Computed properties of Mn2PCl (Cm)

The starting structure is that of CdTe (P6_3mc), with Te replaced by equal parts of P and Cl and Cd replaced by Mn in one ordered arrangement.

PBEsol: plane-wave DFT, gave the structure
r2SCAN: meta-GGA DFT, at the PBEsol geometry

Computing times, on virtual CPUs of a shared Intel Xeon (Granite Rapids) server
Method | k-points | One run
PBEsol | 13×8×5 | 97 s on 8 CPUs
r2SCAN | 13×8×5 | 4.7 min on 4 CPUs
HSE06 | 7×4×3 | 16 min on 2 CPUs
One run is the wall time to compute the 8-atom cell from scratch, at fixed geometry with those k-points, plus any analysis of its bands, orbitals and charges, which differs between methods.

The density of states is a broadened average over interpolated bands, and can be 20% or more from the value at the Fermi level itself. The formation energy's elemental references include antiferromagnetic fcc Mn and orthorhombic P. Bulk Mn2PCl was computed with one antiparallel order, which can lower its symmetry. At its relaxed geometry under PBEsol, the parallel order ends about 105 meV per magnetic atom higher, and no other order was tried.

{"space_group": "Cm (No. 8)", "abc_angstrom": [5.103, 2.956, 7.625], "angles": [90, 90.99, 90], "sites": [["P", "2a", 0.6667, 0, 0.3483], ["Cl", "2a", 0.3333, 0, 0.8262], ["Mn", "2a", 0.6652, 0, 0.0455], ["Mn", "2a", 0.3348, 0, 0.53]]}

Property | Method and value
Formation energy (eV/atom) | PBEsol gives −0.141
Volume per atom (Å³) | PBEsol gives 14.38
Density of states within 0.4 eV of E_F (states/eV per atom) | PBEsol gives 0.66, r2SCAN gives 0.41

It has no band gap in PBEsol, and the states at the Fermi level are mainly Mn d. The machine-learned potential MACE-MPA-0 has no result, as it relaxes the parent to another structure.